Computed properties of Ni2CuSn (Pmmm)

This crystal was built from Pd2CuSn (Pmmm) by replacing Pd by Ni.

Method
We optimised the atoms and lattice with plane-wave r2SCAN in our DFT code, keeping the symmetry. For comparison we relaxed it with the hybrid HSE06 (our DFT code), PBEsol (our DFT code) and the hybrid HSEsol+SOC (our DFT code).

Computing times, on virtual CPUs of a shared AMD EPYC server
Method | k-points | One run
r2SCAN (our DFT code) | 9×4×4 | 2.5 min on 1 CPU
r2SCAN (VASP) | 9×4×4 | not given
PBEsol (our DFT code) | 9×4×4 | 95 s on 1 CPU
MS1 (VASP) | 9×4×4 | not given
r2SCAN+rVV10 (our DFT code) | 9×4×4 | 45 s on 2 CPUs
HSE06 (our DFT code) | 9×4×4 | 80 s on 8 CPUs
HSEsol+SOC (our DFT code) | 9×4×4 | 9.8 min on 16 CPUs
One run is the wall time to compute the 16-atom cell from scratch, at fixed geometry with those k-points, plus any analysis of its bands, orbitals and charges, which differs between methods.

The properties listed below are for a state with no moment on Ni. HSE06 tends to make a metal's bands too wide and its moments too large, so a GGA is often nearer to measurement. HSEsol+SOC tends to make a metal's bands too wide and its moments too large, so a GGA is often nearer to measurement. HSEsol is HSE06's screened hybrid on PBEsol in place of PBE. The density of states is a broadened average over interpolated bands, and can be 20% or more from the value at the Fermi level itself.

Properties
Property | Method and value
Formation energy (eV/atom) | r2SCAN gives −0.054, HSE06 gives −0.107, PBEsol gives −0.134
Volume per atom (Å³) | r2SCAN gives 12.97, HSE06 gives 13.06, PBEsol gives 12.83, HSEsol+SOC gives 12.62
Bulk modulus (GPa) | PBEsol gives 171
Density of states within 0.4 eV of E_F (states/eV per atom) | r2SCAN gives 0.55, HSE06 gives 0.40, PBEsol gives 0.57, HSEsol+SOC gives 0.39
Shear modulus (GPa) | PBEsol gives 61
Debye temperature from elasticity (K) | PBEsol gives 358

It has no band gap in r2SCAN, and the states at the Fermi level are mainly Ni d. It has none in HSE06 or HSEsol+SOC either.

Stability
At 0 K, PBEsol finds no imaginary vibration at the zone centre.

Structure
The crystal is orthorhombic, Pmmm (No. 47), with a = 3.696 Å, b = 7.419 Å, c = 7.571 Å. Its sites are Cu 1a (0, 0, 0), 1g (0, 1/2, 1/2), 2p (1/2, 0.245, 1/2); Ni 1e (0, 1/2, 0), 2s (1/2, 0, 0.251), 2o (1/2, 0.253, 0), 1c (0, 0, 1/2), 2t (1/2, 1/2, 0.248); Sn 4u (0, 0.250, 0.244).